Relaxed structures: Fe3Ga

In Fe3Ga, every Fe atom was replaced by Mn, Co or Ni. Each began in the structure of Fe3Ga, and the atoms and the lattice relaxed within its symmetry.

Fe3Ga (Immm), spin-polarized, relaxed in PBEsol (GPAW):
{"group": "Immm", "cell": {"a": 3.049, "b": 3.959, "c": 7.802}, "sites": [["Fe", "2a", 0, 0, 0], ["Fe", "4j", 0, 0.5, 0.2567], ["Ga", "2c", 0, 0, 0.5]]}

Mn3Ga (I4/mmm), spin-polarized, not the ground state, relaxed in PBEsol (GPAW):
{"group": "I4/mmm", "cell": {"a": 3.717, "c": 6.795}, "sites": [["Ga", "2b", 0, 0, 0.5], ["Mn", "2a", 0, 0, 0], ["Mn", "4d", 0, 0.5, 0.25]]}

Co3Ga (Immm), spin-polarized, relaxed in PBEsol (GPAW):
{"group": "Immm", "cell": {"a": 2.885, "b": 3.933, "c": 7.928}, "sites": [["Co", "2a", 0, 0, 0], ["Co", "4j", 0, 0.5, 0.2501], ["Ga", "2c", 0, 0, 0.5]]}

Co3Ga (Immm), spin-polarized, relaxed in r2SCAN (VASP):
{"group": "Immm", "cell": {"a": 2.904, "b": 3.961, "c": 8.001}, "sites": [["Co", "2a", 0, 0, 0], ["Co", "4j", 0, 0.5, 0.2556], ["Ga", "2c", 0, 0, 0.5]]}

Ni3Ga (I4/mmm), relaxed in PBEsol (GPAW):
{"group": "I4/mmm", "cell": {"a": 3.632, "c": 6.71}, "sites": [["Ga", "2b", 0, 0, 0.5], ["Ni", "2a", 0, 0, 0], ["Ni", "4d", 0, 0.5, 0.25]]}

Ni3Ga (I4/mmm), relaxed in r2SCAN (VASP):
{"group": "I4/mmm", "cell": {"a": 3.656, "c": 6.63}, "sites": [["Ga", "2b", 0, 0, 0.5], ["Ni", "2a", 0, 0, 0], ["Ni", "4d", 0, 0.5, 0.25]]}
